Relaxed structures: InGaO3

Shear strain was applied to InGaO3 between [1-100] and [11-20]. The strain is the decrease of the right angle between them, in hundredths of a radian. Only the atoms relaxed in the strained cells.

InGaO3 (R3c), +1.8% shear strain between [1-100] and [11-20], relaxed in PBEsol (VASP):
10
Lattice="-1.4968 2.62 -4.6037 3.0411 0.0274 -4.6037 -1.5442 -2.6473 -4.6037" pbc="T T T"
Ga 0.004 0.007 -11.801
In 0.006 -0.006 -8.788
O -0.101 -2.002 -8.097
O 1.778 0.945 -8.104
O -1.682 1.057 -8.096
O 1.341 -1.058 -5.8
O -1.607 -0.65 -5.799
O 0.271 1.707 -5.792
Ga -0.004 0.007 -4.895
In -0.006 -0.006 -1.883

InGaO3 (R3c), +3.6% shear strain between [1-100] and [11-20], relaxed in PBEsol (VASP):
10
Lattice="-1.4731 2.6063 -4.6037 3.0411 0.0547 -4.6037 -1.5679 -2.661 -4.6037" pbc="T T T"
Ga 0.009 0.014 -11.801
In 0.012 -0.013 -8.788
O -0.12 -2.004 -8.095
O -1.672 1.042 -8.093
O 1.783 0.962 -8.109
O 1.331 -1.044 -5.803
O -1.612 -0.667 -5.801
O 0.289 1.71 -5.788
Ga -0.007 0.014 -4.895
In -0.013 -0.012 -1.883

InGaO3 (R3c), +5.4% shear strain between [1-100] and [11-20], relaxed in PBEsol (VASP):
10
Lattice="-1.4494 2.5926 -4.6037 3.0411 0.0821 -4.6037 -1.5916 -2.6747 -4.6037" pbc="T T T"
Ga 0.014 0.02 -11.801
In 0.018 -0.019 -8.789
O -0.139 -2.006 -8.092
O -1.663 1.027 -8.09
O 1.788 0.978 -8.113
O 1.322 -1.031 -5.805
O -1.616 -0.685 -5.803
O 0.307 1.712 -5.783
Ga -0.011 0.021 -4.895
In -0.019 -0.019 -1.883
